Relaxed structures: TiVO4

The amount of Cr in TiVO4 was varied, by putting it in place of one V atom in cells of 48 and 24 atoms. In each cell the atoms and the lattice relaxed.

Cr substituting for V in TiVO4 (Pca21), 12.5% Cr, spin-polarized, relaxed in HSE06 (doubtful: the cells may differ in a second way, such as a distortion that only some of them made, so their differences needn't come from the stated change):
48
Lattice="-5.0845 5.3811 -0.0015 -5.1142 -5.4092 -0.0084 5.1081 0.0199 9.106" pbc="T T T"
O -9.207 -0.632 0.021
O -3.511 -3.27 0.105
O -6.093 -2.148 0.122
O -3.562 2.14 0.132
O -5.982 3.245 0.131
V -4.376 -1.867 1.085
V -6.894 1.85 1.101
V -1.839 1.832 1.112
V -4.297 3.534 1.137
O -5.321 -3.444 2.089
O -2.736 -1.995 2.083
O -5.291 1.976 2.121
O -2.834 3.43 2.069
O -0.148 -0.778 2.442
O -5.252 -0.759 2.456
O -7.821 0.713 2.468
O -2.714 0.723 2.498
Ti -1.825 -0.924 3.309
Ti -4.388 0.878 3.325
Ti 0.737 0.904 3.289
Ti -6.808 -0.752 3.436
O -3.484 -0.614 4.511
O 1.575 -0.58 4.525
O -6.024 0.5 4.46
O -0.932 0.572 4.502
O -4.157 -3.264 4.628
O -1.592 -2.147 4.634
O -1.606 3.226 4.643
O -4.131 2.117 4.686
V -3.279 -1.881 5.646
V -0.734 1.843 5.626
V -3.28 3.534 5.633
Cr -0.667 -3.45 5.74
O -2.424 -3.405 6.667
O 0.205 -1.962 6.7
O -2.342 1.992 6.66
O 0.192 3.405 6.65
O -2.387 -0.734 7.044
O 2.73 -0.712 7.04
O 0.166 0.732 7.033
O -4.902 0.679 7.071
Ti -3.244 0.905 7.845
Ti 1.816 0.909 7.818
Ti -0.708 4.508 7.83
Ti -0.743 -0.888 7.876
O 0.95 -0.591 9.069
O -1.577 0.608 9.064
O 3.488 0.615 9.074

Cr substituting for V in TiVO4 (Pca21), 12.5% Cr, spin-polarized, relaxed in PBEsol:
48
Lattice="-5.095 5.368 -0.0022 -5.0991 -5.3718 -0.0004 5.0993 0.0005 9.0463" pbc="T T T"
O -3.466 -3.197 0.108
O -6.021 -2.177 0.115
O -3.462 2.178 0.116
O -6.005 3.18 0.101
V -4.359 -1.869 1.096
V -6.902 1.866 1.122
V -1.844 1.882 1.141
V -4.346 3.483 1.153
O -5.316 -3.436 2.059
O -2.758 -1.954 2.06
O -5.302 1.954 2.075
O -2.771 3.415 2.062
O -5.245 -0.793 2.439
O -0.154 -0.767 2.449
O -7.811 0.754 2.442
O -2.707 0.767 2.454
Ti -1.82 -0.843 3.334
Ti 0.722 0.83 3.301
Ti -6.853 -0.75 3.384
Ti -4.367 0.808 3.356
O -6.041 0.521 4.449
O -3.477 -0.558 4.475
O 1.588 -0.552 4.488
O -0.929 0.547 4.481
O -4.191 -3.191 4.609
O -1.624 -2.163 4.62
O -4.145 2.154 4.644
O -1.646 3.183 4.642
V -3.281 -1.913 5.644
V -3.272 3.51 5.636
Cr -0.667 -3.422 5.679
V -0.737 1.867 5.656
O -2.387 -3.412 6.597
O 0.22 -1.934 6.62
O -2.327 1.942 6.603
O 0.212 3.413 6.578
O -2.399 -0.771 6.975
O 2.705 -0.766 6.966
O -4.921 0.744 6.966
O 0.139 0.765 6.988
Ti -0.747 -0.825 7.844
Ti -3.3 0.807 7.842
Ti 1.85 0.852 7.799
Ti -0.729 4.557 7.869
O 0.935 -0.557 9.007
O -4.171 -0.548 9.002
O -1.609 0.54 9.015
O 3.468 0.54 8.988

Cr substituting for V in TiVO4 (Pca21), 12.5% Cr, spin-polarized, relaxed in r2SCAN (doubtful: the cells may differ in a second way, such as a distortion that only some of them made, so their differences needn't come from the stated change):
48
Lattice="-5.1002 5.395 -0.0017 -5.1217 -5.4155 -0.0052 5.1171 0.0132 9.1274" pbc="T T T"
O -9.251 -0.6 -0.001
O -3.519 -3.267 0.109
O -6.101 -2.155 0.124
O -3.554 2.167 0.127
O -6.002 3.24 0.127
V -4.379 -1.866 1.092
V -1.846 1.839 1.129
V -6.911 1.855 1.109
V -4.315 3.544 1.141
O -5.339 -3.448 2.097
O -2.746 -1.993 2.09
O -5.306 1.982 2.123
O -2.817 3.441 2.078
O -0.141 -0.779 2.45
O -5.26 -0.769 2.461
O -7.836 0.725 2.469
O -2.719 0.736 2.499
Ti -1.821 -0.916 3.324
Ti -4.4 0.874 3.343
Ti 0.743 0.899 3.303
Ti -6.832 -0.766 3.434
O -3.493 -0.606 4.522
O 1.574 -0.575 4.536
O -6.047 0.506 4.478
O -0.943 0.561 4.515
O -4.164 -3.264 4.645
O -1.589 -2.159 4.644
O -4.139 2.128 4.699
O -1.612 3.227 4.66
Cr -0.67 -3.459 5.746
V -3.286 -1.886 5.669
V -0.744 1.846 5.65
V -3.293 3.544 5.656
O -2.416 -3.416 6.677
O 0.208 -1.971 6.715
O -2.347 1.99 6.68
O 0.196 3.41 6.668
O -2.401 -0.744 7.058
O 2.726 -0.723 7.055
O -4.93 0.696 7.068
O 0.158 0.736 7.05
Ti 1.823 0.901 7.838
Ti -0.752 -0.888 7.898
Ti -3.273 0.894 7.873
Ti -0.711 4.521 7.858
O 0.955 -0.581 9.094
O -1.585 0.593 9.092
O 3.494 0.603 9.096

Cr substituting for V in TiVO4 (Pca21), 25% Cr, spin-polarized, relaxed in HSE06 (doubtful: the cells may differ in a second way, such as a distortion that only some of them made, so their differences needn't come from the stated change):
24
Lattice="5.0891 0.0289 0.0076 0.0305 5.4042 -0.0006 0.0135 -0.001 9.1029" pbc="T T T"
O 1.012 4.803 0.025
O 1.54 2.165 0.127
O 4.202 3.294 0.154
V 3.258 1.878 1.136
V 0.78 3.574 1.129
O 2.29 3.438 2.049
O 4.87 1.982 2.118
O 4.984 4.61 2.418
O 2.365 0.739 2.476
Ti 0.705 0.908 3.324
Ti 3.379 4.642 3.447
O 4.186 0.515 4.434
O 1.627 4.812 4.518
O 3.504 3.245 4.621
O 0.975 2.143 4.658
V 1.846 3.536 5.64
Cr 4.446 1.958 5.727
O 2.709 2.017 6.673
O 0.225 3.426 6.688
O 2.753 4.686 7.045
O 0.197 0.687 7.061
Ti 1.853 0.936 7.827
Ti 4.388 4.553 7.859
O 3.49 0.637 9.064

Cr substituting for V in TiVO4 (Pca21), 25% Cr, spin-polarized, relaxed in PBEsol:
24
Lattice="5.083 -0.0011 0.0034 -0.0011 5.3729 0.0046 0.006 0.0078 9.0598" pbc="T T T"
O 1.62 2.177 0.125
O 4.15 3.193 0.121
V 3.239 1.838 1.149
V 0.749 3.506 1.126
O 4.854 1.942 2.071
O 2.313 3.43 2.066
O 2.374 0.771 2.447
O 4.941 4.577 2.447
Ti 0.686 0.837 3.357
Ti 3.319 4.588 3.385
O 4.149 0.533 4.44
O 1.595 4.818 4.504
O 0.953 2.17 4.638
O 3.459 3.205 4.634
V 1.837 3.498 5.643
Cr 4.422 1.942 5.693
O 2.726 1.968 6.624
O 0.227 3.425 6.636
O 0.164 0.744 6.993
O 2.693 4.623 6.992
Ti 1.83 0.869 7.794
Ti 4.354 4.528 7.866
O 3.473 0.56 9.029
O 0.929 4.814 9.032

Cr substituting for V in TiVO4 (Pca21), 25% Cr, spin-polarized, relaxed in r2SCAN (doubtful: the cells may differ in a second way, such as a distortion that only some of them made, so their differences needn't come from the stated change):
24
Lattice="5.0998 0.0218 0.0072 0.023 5.4121 0 0.0128 0 9.1225" pbc="T T T"
O 0.989 4.831 0.006
O 1.555 2.182 0.124
O 4.201 3.276 0.148
V 3.262 1.87 1.15
V 0.775 3.572 1.129
O 4.877 1.981 2.117
O 2.309 3.452 2.058
O 4.99 4.613 2.431
O 2.37 0.749 2.477
Ti 0.703 0.897 3.346
Ti 3.375 4.633 3.443
O 4.182 0.519 4.453
O 1.619 4.823 4.53
O 3.513 3.24 4.63
O 0.978 2.149 4.671
Cr 4.45 1.956 5.736
V 1.848 3.539 5.665
O 2.722 2.009 6.684
O 0.226 3.43 6.702
O 0.187 0.704 7.061
O 2.744 4.684 7.057
Ti 1.849 0.92 7.844
Ti 4.394 4.558 7.884
O 3.498 0.62 9.089
